Relaxed structures from a DFT study of GaAs (F-43m) with N on 1.56% of the As sites (3.4×10²⁰ cm⁻³); periodic array of neutral dopants, at the undoped r2SCAN lattice

They can include metastable forms, forms that only their symmetry keeps from distorting, and reference structures, such as a clean host or a free molecule. Many lattices were held, and may come from another functional.

A doped cell (63 As, 64 Ga and 1 N atoms), relaxed in r2SCAN on the undoped crystal's lattice:
128
Lattice="0 11.336 11.336 11.336 0 11.336 11.336 11.336 0" pbc="T T T"
Ga 2.801 2.833 0.033
Ga 5.667 5.668 -0.001
Ga 8.503 8.535 0.033
Ga 11.341 11.331 0.011
As 4.248 4.246 1.422
As 7.09 7.088 1.422
As 1.348 1.417 1.486
As 9.919 9.988 1.486
Ga 5.667 2.829 2.839
Ga 2.801 5.635 2.835
Ga 8.507 5.669 2.839
Ga 5.701 8.535 2.835
Ga 11.341 8.513 2.829
Ga 14.159 11.331 2.829
Ga 8.716 11.55 3.048
Ga 11.122 13.956 3.048
As 4.251 7.085 4.244
As 4.241 1.417 4.251
As 1.348 4.182 4.251
As 7.085 4.251 4.251
As 9.919 7.095 4.251
As 7.154 9.988 4.251
As 12.684 9.988 4.251
N 9.919 12.753 4.251
Ga 11.122 11.55 5.454
Ga 8.716 13.956 5.454
Ga 5.667 0.005 5.663
Ga 8.502 2.834 5.668
Ga 5.667 5.669 5.666
Ga 11.331 5.669 5.663
Ga 2.835 8.501 5.666
Ga 8.497 8.513 5.673
Ga 14.137 8.535 5.667
Ga 5.679 11.331 5.673
Ga 14.159 14.175 5.673
Ga 11.341 16.993 5.673
As 9.919 9.988 7.016
As 7.154 12.753 7.016
As 12.684 12.753 7.016
As 9.919 15.518 7.016
As 7.085 1.417 7.085
As 4.25 4.251 7.085
As 9.919 4.251 7.085
As 1.417 7.084 7.085
As 7.085 7.086 7.085
As 12.748 7.088 7.08
As 4.252 9.919 7.085
As 15.584 9.924 7.08
Ga 8.507 0.005 8.503
Ga 11.331 2.829 8.503
Ga 2.834 5.668 8.502
Ga 8.504 5.669 8.503
Ga 14.17 5.668 8.502
Ga 5.668 8.502 8.502
Ga 11.335 8.535 8.469
Ga 17.003 8.501 8.502
Ga 2.835 11.338 8.503
Ga 8.497 11.331 8.491
Ga 14.137 11.337 8.469
Ga 5.701 14.169 8.469
Ga 11.341 14.175 8.491
Ga 17.003 14.168 8.503
Ga 8.503 16.971 8.469
Ga 11.334 19.837 8.503
As 9.919 1.417 9.929
As 12.748 4.246 9.922
As 7.085 4.251 9.92
As 4.251 7.085 9.919
As 9.925 7.085 9.919
As 15.587 7.085 9.919
As 1.417 9.919 9.92
As 7.085 9.919 9.918
As 12.748 9.924 9.916
As 18.425 9.924 9.922
As 15.587 12.746 9.919
As 4.251 12.759 9.919
As 9.919 12.753 9.909
As 7.09 15.582 9.916
As 12.753 15.587 9.918
As 9.912 18.421 9.919
Ga 5.668 5.668 11.336
Ga 2.834 8.502 11.336
Ga 8.504 8.501 11.335
Ga 14.17 8.501 11.335
Ga 5.667 11.338 11.335
Ga 11.331 11.341 11.335
Ga 8.507 14.165 11.335
Ga 14.171 14.168 11.335
Ga 19.833 14.175 11.347
Ga 11.334 17.005 11.335
Ga 11.335 5.635 11.369
Ga 17.037 11.337 11.369
As 9.919 4.182 12.822
As 7.085 7.084 12.753
As 12.748 7.082 12.757
As 4.25 9.919 12.753
As 9.919 9.919 12.753
As 15.59 9.924 12.757
As 7.085 12.753 12.753
As 12.753 12.753 12.753
As 18.49 12.753 12.822
As 9.919 15.587 12.753
As 15.588 15.587 12.753
As 12.753 18.422 12.753
Ga 11.331 8.501 14.175
Ga 8.502 11.336 14.17
Ga 14.171 11.341 14.175
Ga 11.336 14.17 14.17
Ga 17.015 14.175 14.165
Ga 14.171 17.005 14.172
Ga 19.833 16.993 14.165
Ga 17.003 19.837 14.172
As 9.919 7.075 15.587
As 7.085 9.919 15.587
As 12.753 9.919 15.587
As 9.919 12.753 15.587
As 15.597 12.753 15.587
As 18.49 15.518 15.587
As 12.753 15.587 15.587
As 15.587 18.421 15.593
Ga 8.507 8.501 16.999
Ga 11.336 11.336 17.004
Ga 14.171 14.165 16.999
Ga 17.037 16.971 17.003
As 9.919 9.919 18.421
As 12.753 12.753 18.421
As 15.59 15.582 18.416
As 18.425 18.418 18.416
